Computed properties of W6SnPb (F4132)

This crystal was built from Mo3Sn (Pm-3n) by replacing Mo by W, then making a 2 + 2 superlattice of Sn and Pb (111) planes.

Method
VASP relaxed the cell in r2SCAN, with PBE PAW potentials (Sn_d, W_sv, Pb_d), a 450 eV cutoff, Gaussian smearing of 0.1 eV. A copy was also relaxed with PBEsol (GPAW) and the machine-learned potential PET-OMAD-S.

Computing times, on virtual CPUs of a shared Intel Xeon server
Method | k-points | One run
r2SCAN (VASP) | 5×5×5 | not given
PBEsol (GPAW) | 5×5×5 | 2.3 min on 4 CPUs
PET-OMAD-S | n/a | under 1 s on 1 CPU
One run is the wall time to compute the 16-atom cell from scratch, at fixed geometry with those k-points, plus any analysis of its bands, orbitals and charges, which differs between methods.

Optical values are for the mean permittivity over polarisations, from direct transitions, broadened by 0.1 eV or more, and lack excitons, local fields and phonons. They have a k-mesh of their own (8×8×8), which can leave them a few per cent off. Free electrons have Gaussian fillings of 0.2 eV here, and an assumed damping of 0.1 eV. In tests on known metals, the reflectance of orange or red light was typically 5 points off, but up to 30 in coloured ones such as copper and gold. In tests on known crystals, the index and extinction at 193 nm were typically 0.1 off, and at times 0.6. The density of states is a broadened average over interpolated bands, and can be 20% or more from the value at the Fermi level itself.

Structure
Cubic, F4132 (No. 210), with a = 10.294 Å
W 48g (0.0026, 0.1250, 0.2474)
Pb 8b (0, 0, 1/2)
Sn 8a (0, 0, 0)

Properties
Property | r2SCAN | PBEsol | PET-OMAD-S
Formation energy (eV/atom) | 0.607 | 0.527 | 0.570
Volume per atom (Å³) | 17.04 | 16.74 | 16.80
Reflectance at 589 nm (%) | 56.0 | 54.8 | n/a
Refractive index at 589 nm | 4.66 | 4.33 | n/a
Extinction coefficient at 193 nm | 2.44 | 2.27 | n/a
Bulk modulus (GPa) | n/a | n/a | 241
Density of states within 0.4 eV of E_F (states/eV per atom) | 0.49 | 0.51 | n/a

It has no band gap in r2SCAN, and the states at the Fermi level are mainly W d.

Stability
At 0 K, PET-OMAD-S finds no imaginary vibration at the zone centre. In r2SCAN it is unstable against its elements.